Relaxed structures: PdNiGeSi

Hydrostatic pressure was applied to PdNiGeSi. The atoms and the lattice relaxed at each pressure.

PdNiGeSi (Pmm2), relaxed in optB86b-vdW (VASP):
{"group": "Pmm2", "cell": {"a": 3.32, "b": 3.372, "c": 4.964}, "sites": [["Ge", "1a", 0, 0, 0.8497], ["Ni", "1a", 0, 0, 0.3299], ["Pd", "1d", 0.5, 0.5, 0.6502], ["Si", "1d", 0.5, 0.5, 0.1702]]}

PdNiGeSi (Pmm2), at 1.5 GPa, relaxed in PBE (Quantum ESPRESSO):
{"group": "Pmm2", "cell": {"a": 3.333, "b": 3.341, "c": 4.975}, "sites": [["Ge", "1a", 0, 0, 0.852], ["Ni", "1a", 0, 0, 0.3292], ["Pd", "1d", 0.5, 0.5, 0.6501], ["Si", "1d", 0.5, 0.5, 0.1687]]}

PdNiGeSi (Pmm2), at 1.5 GPa, relaxed in optB86b-vdW (VASP):
{"group": "Pmm2", "cell": {"a": 3.324, "b": 3.34, "c": 4.955}, "sites": [["Ge", "1a", 0, 0, 0.8503], ["Ni", "1a", 0, 0, 0.3302], ["Pd", "1d", 0.5, 0.5, 0.6498], ["Si", "1d", 0.5, 0.5, 0.1698]]}

PdNiGeSi (Pmm2), at 3 GPa, relaxed in PBE (Quantum ESPRESSO):
{"group": "Pmm2", "cell": {"a": 3.297, "b": 3.344, "c": 4.972}, "sites": [["Ge", "1a", 0, 0, 0.8528], ["Ni", "1a", 0, 0, 0.3292], ["Pd", "1d", 0.5, 0.5, 0.6495], ["Si", "1d", 0.5, 0.5, 0.1685]]}

PdNiGeSi (Pmm2), at 3 GPa, relaxed in optB86b-vdW (VASP):
{"group": "Pmm2", "cell": {"a": 3.282, "b": 3.351, "c": 4.951}, "sites": [["Ge", "1a", 0, 0, 0.851], ["Ni", "1a", 0, 0, 0.3303], ["Pd", "1d", 0.5, 0.5, 0.6492], ["Si", "1d", 0.5, 0.5, 0.1695]]}

PdNiGeSi (Pmm2), at 4.5 GPa, relaxed in PBE (Quantum ESPRESSO):
{"group": "Pmm2", "cell": {"a": 3.28, "b": 3.331, "c": 4.97}, "sites": [["Ge", "1a", 0, 0, 0.8534], ["Ni", "1a", 0, 0, 0.3292], ["Pd", "1d", 0.5, 0.5, 0.649], ["Si", "1d", 0.5, 0.5, 0.1683]]}

PdNiGeSi (Pmm2), at 4.5 GPa, relaxed in optB86b-vdW (VASP):
{"group": "Pmm2", "cell": {"a": 3.267, "b": 3.338, "c": 4.947}, "sites": [["Ge", "1a", 0, 0, 0.8516], ["Ni", "1a", 0, 0, 0.3304], ["Pd", "1d", 0.5, 0.5, 0.6487], ["Si", "1d", 0.5, 0.5, 0.1693]]}
